Relaxed structures: FeMoAs2

Biaxial strain was applied to FeMoAs2 in the (100) plane. Positive strain is tensile. Indices refer to the conventional cell of the ordered crystal (Pmn21). The atoms and the rest of the lattice relaxed, so that the only stress is the imposed one.

FeMoAs2 (Pmn21), -1.5% biaxial strain in the (100) plane, spin-polarized, relaxed in PBE:
{"group": "Pmn2_1", "cell": {"a": 3.399, "b": 5.722, "c": 6.248}, "sites": [["As", "2a", 0, 0.4293, 0.0765], ["As", "2a", 0, 0.9561, 0.4187], ["Fe", "2a", 0, 0.7527, 0.8144], ["Mo", "2a", 0, 0.2627, 0.6904]]}

FeMoAs2 (Pmn21), -3% biaxial strain in the (100) plane, spin-polarized, relaxed in PBE:
{"group": "Pmn2_1", "cell": {"a": 3.46, "b": 5.635, "c": 6.153}, "sites": [["As", "2a", 0, 0.4272, 0.0797], ["As", "2a", 0, 0.9537, 0.4166], ["Fe", "2a", 0, 0.7553, 0.8143], ["Mo", "2a", 0, 0.2644, 0.6894]]}

FeMoAs2 (Pmn21), -4.5% biaxial strain in the (100) plane, spin-polarized, relaxed in PBE:
{"group": "Pmn2_1", "cell": {"a": 3.55, "b": 5.548, "c": 6.058}, "sites": [["As", "2a", 0, 0.424, 0.0854], ["As", "2a", 0, 0.9546, 0.4112], ["Fe", "2a", 0, 0.7568, 0.8146], ["Mo", "2a", 0, 0.2666, 0.6888]]}

FeMoAs2 (Pmn21), -4.5% biaxial strain in the (100) plane, other dimensions held, spin-polarized, relaxed in PBE:
{"group": "Pmn2_1", "cell": {"a": 3.348, "b": 5.548, "c": 6.058}, "sites": [["As", "2a", 0, 0.4225, 0.0785], ["As", "2a", 0, 0.9493, 0.4203], ["Fe", "2a", 0, 0.7569, 0.8135], ["Mo", "2a", 0, 0.2658, 0.6876]]}
